Computed properties of WRh2 (Cmcm)

This crystal was built from WNi2 (Cmcm) by replacing Ni by Rh.

We optimised the atoms and lattice with plane-wave r2SCAN in our DFT code, keeping the symmetry. For comparison we relaxed it with PBEsol (our DFT code).

Computing times, on virtual CPUs of a shared AMD EPYC server
Method | k-points | One run
r2SCAN (our DFT code) | 9×9×8 | 71 s on 1 CPU
PBEsol (our DFT code) | 9×9×8 | 30 s on 1 CPU
r2SCAN-L (VASP) | 9×9×8 | not given
MS2 (VASP) | 9×9×8 | not given
HISS (our DFT code) | 7×7×7 | 73 s on 4 CPUs
HSE06 (our DFT code) | 7×7×7 | 64 s on 4 CPUs
PBEsol+DMFT (w2dynamics) | 10×10×10 | not given
One run is the wall time to compute the 6-atom cell from scratch, at fixed geometry with those k-points, plus any analysis of its bands, orbitals and charges, which differs between methods. DMFT's k-points and times are for primitive cells, which can have fewer atoms, and one run covers its bands and all the iterations of its loop.

The plasma energy is the unscreened one, from the bands' slopes on the Fermi surface, which was sampled on a fine grid of its own, and not on the k-mesh. It is not the plasmon's energy, which is shifted by transitions between bands. Among metals that have been measured, Drude fits to optical data mostly come within 10% of such values for simple and noble metals. They are up to about 40% lower for transition metals and their compounds, and lower still for strongly correlated ones. The mean over directions is a root mean square. Spin-orbit coupling can matter with W: in tests on metals with 5d elements, it lowered the plasma energy by 5% typically and 17% at most. The resistivity is only the part that phonons cause in a perfect, ordered crystal, by the Boltzmann equation with harmonic phonons and no thermal expansion. In tests, half of 74 compounds measured 1.1 to 2 times r2SCAN's value, or 1.2 to 2.1 times PBEsol's, in part from their defects. A quarter measured more, carbides often several times as much, and a few about a third less than was computed. Spin-orbit coupling is left out, and can matter with W: in tests with Ta, W, Re, Ir and Pt, leaving it out put the resistivity 4 to 36% low. The mean over directions is the inverse of the mean conductivity, and is near a polycrystal's value.

The crystal is orthorhombic (Cmcm). Its primitive cell in fractional coordinates:
a, b, c = 4.761, 4.761, 4.334 Å; α, β, γ = 90°, 90°, 60.65°
Rh 0.5053 0.8334 0.25
Rh 0.4947 0.1666 0.75
Rh 0.8334 0.5053 0.75
Rh 0.1666 0.4947 0.25
W 0.8241 0.1759 0.25
W 0.1759 0.8241 0.75

Property | Method and value
Formation energy (eV/atom) | r2SCAN gives −0.216, PBEsol gives −0.239
Volume per atom (Å³) | r2SCAN gives 14.27, PBEsol gives 14.09
Resistivity from phonons at 300 K (mean over directions), in μΩ cm | r2SCAN gives 22.5, PBEsol gives 22.1
Drude plasma energy (mean over directions), in eV | r2SCAN gives 4.79, PBEsol gives 4.70

It has no band gap in r2SCAN, and the states at the Fermi level are mainly Rh d and W d. It has none in HISS or HSE06 either. Dynamical mean-field theory (PBEsol+DMFT in w2dynamics; U = 4.5 eV and J = 0.67 eV on Rh d) describes the paramagnet at 600 K. Such results depend on U and J. The paramagnet is a Fermi liquid. It has a mass enhancement of 1.1 and no large unscreened d moment.

At 0 K, r2SCAN finds no imaginary vibration in a supercell of 288 atoms.